Relaxed structures: Ta8PdIr23

A second Pd atom was put on Ir sites at different distances from the first, in Pd-doped TaIr3. All runs used one cell of 32 atoms, in which the atoms and the lattice relaxed.

Ta8PdIr23 (P4/mmm), relaxed in r2SCAN:
{"group": "P4/mmm", "cell": {"a": 7.81, "c": 7.777}, "sites": [["Ir", "1b", 0, 0, 0.5], ["Ir", "1c", 0.5, 0.5, 0], ["Ir", "1d", 0.5, 0.5, 0.5], ["Ir", "2e", 0, 0.5, 0.5], ["Ir", "2f", 0, 0.5, 0], ["Ir", "8s", 0, 0.2504, 0.2509], ["Ir", "8t", 0.2504, 0.5, 0.2499], ["Pd", "1a", 0, 0, 0], ["Ta", "4j", 0.252, 0.252, 0], ["Ta", "4k", 0.2499, 0.2499, 0.5]]}

Ta8PdIr23 (P4/mmm), relaxed in PBEsol:
{"group": "P4/mmm", "cell": {"a": 7.778, "c": 7.75}, "sites": [["Ir", "1b", 0, 0, 0.5], ["Ir", "1c", 0.5, 0.5, 0], ["Ir", "1d", 0.5, 0.5, 0.5], ["Ir", "2e", 0, 0.5, 0.5], ["Ir", "2f", 0, 0.5, 0], ["Ir", "8s", 0, 0.2504, 0.2508], ["Ir", "8t", 0.2504, 0.5, 0.2499], ["Pd", "1a", 0, 0, 0], ["Ta", "4j", 0.2518, 0.2518, 0], ["Ta", "4k", 0.2499, 0.2499, 0.5]]}

Ta4PdIr11 (Amm2), close pair, relaxed in r2SCAN:
{"group": "Amm2", "cell": {"a": 7.822, "b": 11.02, "c": 11.017}, "sites": [["Ir", "4c", 0.249, 0, 0.7488], ["Ir", "4c", 0.2491, 0, 0.2499], ["Ir", "4d", 0, 0.1248, 0.125], ["Ir", "4d", 0, 0.1248, 0.3748], ["Ir", "4d", 0, 0.1253, 0.6249], ["Ir", "4d", 0, 0.1255, 0.8751], ["Ir", "4e", 0.5, 0.124, 0.3755], ["Ir", "4e", 0.5, 0.1248, 0.6244], ["Ir", "4e", 0.5, 0.125, 0.1257], ["Ir", "8f", 0.2495, 0.2496, 0.5004], ["Pd", "4e", 0.5, 0.1253, 0.8748], ["Ta", "4c", 0.2457, 0, 0.0021], ["Ta", "4c", 0.2499, 0, 0.5], ["Ta", "8f", 0.2484, 0.2491, 0.249]]}

Ta4PdIr11 (Amm2), close pair, relaxed in PBEsol:
{"group": "Amm2", "cell": {"a": 7.789, "b": 10.978, "c": 10.975}, "sites": [["Ir", "4c", 0.249, 0, 0.749], ["Ir", "4c", 0.2492, 0, 0.2499], ["Ir", "4d", 0, 0.1248, 0.125], ["Ir", "4d", 0, 0.1248, 0.3748], ["Ir", "4d", 0, 0.1253, 0.625], ["Ir", "4d", 0, 0.1254, 0.8752], ["Ir", "4e", 0.5, 0.1241, 0.3755], ["Ir", "4e", 0.5, 0.1248, 0.6245], ["Ir", "4e", 0.5, 0.125, 0.1256], ["Ir", "8f", 0.2495, 0.2497, 0.5004], ["Pd", "4e", 0.5, 0.1253, 0.8748], ["Ta", "4c", 0.2461, 0, 0.0019], ["Ta", "4c", 0.2499, 0, 0.5], ["Ta", "8f", 0.2486, 0.2492, 0.2491]]}

Ta4PdIr11 (P4/mmm), middle pair, relaxed in r2SCAN:
{"group": "P4/mmm", "cell": {"a": 7.824, "c": 3.878}, "sites": [["Ir", "1c", 0.5, 0.5, 0], ["Ir", "2f", 0, 0.5, 0], ["Ir", "4m", 0, 0.2506, 0.5], ["Ir", "4o", 0.2508, 0.5, 0.5], ["Pd", "1a", 0, 0, 0], ["Ta", "4j", 0.252, 0.252, 0]]}

Ta4PdIr11 (P4/mmm), middle pair, relaxed in PBEsol:
{"group": "P4/mmm", "cell": {"a": 7.791, "c": 3.865}, "sites": [["Ir", "1c", 0.5, 0.5, 0], ["Ir", "2f", 0, 0.5, 0], ["Ir", "4m", 0, 0.2506, 0.5], ["Ir", "4o", 0.2507, 0.5, 0.5], ["Pd", "1a", 0, 0, 0], ["Ta", "4j", 0.2518, 0.2518, 0]]}

Ta4PdIr11 (Ama2), far pair, relaxed in r2SCAN:
{"group": "Ama2", "cell": {"a": 7.823, "b": 11.016, "c": 11.017}, "sites": [["Ir", "4a", 0, 0, 0.2498], ["Ir", "4a", 0, 0, 0.7494], ["Ir", "4b", 0.25, 0.1244, 0.3753], ["Ir", "4b", 0.25, 0.1248, 0.1252], ["Ir", "4b", 0.25, 0.1253, 0.6248], ["Ir", "4b", 0.25, 0.1257, 0.8747], ["Ir", "4b", 0.25, 0.3748, 0.6257], ["Ir", "4b", 0.25, 0.3752, 0.8749], ["Ir", "4b", 0.25, 0.3755, 0.1243], ["Ir", "8c", 0, 0.2504, 0.0005], ["Pd", "4b", 0.25, 0.3747, 0.3751], ["Ta", "4a", 0, 0, 0.002], ["Ta", "4a", 0, 0, 0.5001], ["Ta", "8c", 0.0022, 0.251, 0.7489]]}

Ta4PdIr11 (Ama2), far pair, relaxed in PBEsol:
{"group": "Ama2", "cell": {"a": 7.791, "b": 10.974, "c": 10.975}, "sites": [["Ir", "4a", 0, 0, 0.2497], ["Ir", "4a", 0, 0, 0.7494], ["Ir", "4b", 0.25, 0.1244, 0.3753], ["Ir", "4b", 0.25, 0.1248, 0.1251], ["Ir", "4b", 0.25, 0.1253, 0.6248], ["Ir", "4b", 0.25, 0.1256, 0.8748], ["Ir", "4b", 0.25, 0.3748, 0.6256], ["Ir", "4b", 0.25, 0.3752, 0.8749], ["Ir", "4b", 0.25, 0.3755, 0.1243], ["Ir", "8c", 0, 0.2503, 0.0005], ["Pd", "4b", 0.25, 0.3748, 0.3751], ["Ta", "4a", 0, 0, 0.0018], ["Ta", "4a", 0, 0, 0.5001], ["Ta", "8c", 0.0019, 0.2508, 0.749]]}
